Crystal record: Ni3GaTe2 (P63/mmc)

The starting structure is a calculated one from the Open Quantum Materials Database.

How was it computed?
Our DFT code relaxed the cell in r2SCAN+D3(BJ), with our DFT code's soft PAW datasets, plane waves to 500 eV, Gaussian smearing of 0.1 eV. That geometry also served for the hybrid HSE06+D3(BJ) (our DFT code). A copy was also relaxed with rVV10 (our DFT code).

Computing times, on virtual CPUs of a shared Intel Xeon server
Method | k-points | One run
r2SCAN+D3(BJ) (our DFT code) | 9×9×2 | 2 min on 1 CPU
r2SCAN+D3(BJ) (VASP) | 9×9×2 | not given
rVV10 (our DFT code) | 9×9×2 | 88 s on 1 CPU
v2-sregTM (VASP) | 9×9×2 | not given
r2SCAN+rVV10 (our DFT code) | 9×9×2 | 69 s on 1 CPU
HSE06+D3(BJ) (our DFT code) | 9×9×2 | 92 s on 8 CPUs
PBEsol+DMFT (w2dynamics) | 10×10×2 | not given
One run is the wall time to compute the 12-atom cell from scratch, at fixed geometry with those k-points, plus any analysis of its bands, orbitals and charges, which differs between methods. DMFT's k-points and times are for primitive cells, which can have fewer atoms, and one run covers its bands and all the iterations of its loop.

The properties listed below are for a state with no moment on Ni. HSE06+D3(BJ) tends to make a metal's bands too wide and its moments too large, so a GGA is often nearer to measurement. The density of states is a broadened average over interpolated bands, and can be 20% or more from the value at the Fermi level itself.

Where are the atoms?
The crystal is hexagonal, P63/mmc (No. 194), with a = 3.930 Å, c = 16.084 Å. Its sites are Ni 2c (1/3, 2/3, 1/4), 4e (0, 0, 0.1686); Ga 2d (2/3, 1/3, 1/4); Te 4f (1/3, 2/3, 0.0946).

What is known of its stability?
At 0 K, rVV10 finds no imaginary vibration at the zone centre.

What does the calculation predict?
Property | Method and value
Formation energy (eV/atom) | r2SCAN+D3(BJ) gives −0.307, rVV10 gives −0.244
Volume per atom (Å³) | r2SCAN+D3(BJ) gives 17.93, rVV10 gives 18.98
Bulk modulus (GPa) | rVV10 gives 55
Density of states within 0.4 eV of E_F (states/eV per atom) | r2SCAN+D3(BJ) gives 0.57, HSE06+D3(BJ) gives 0.43, rVV10 gives 0.68
Shear modulus (GPa) | rVV10 gives 26
Highest phonon at Γ (cm⁻¹) | rVV10 gives 294

It has no band gap in r2SCAN+D3(BJ). It has none in HSE06+D3(BJ) either. Dynamical mean-field theory (PBEsol+DMFT in w2dynamics; U = 8.5 eV and J = 0.93 eV on Ni d; a static U of 2 eV on Te p) describes the paramagnet at 600 K. Such results depend on U and J, and some true Mott insulators stay metals. The paramagnet is a Fermi liquid. It has a mass enhancement of 1.3 and no large unscreened d moment.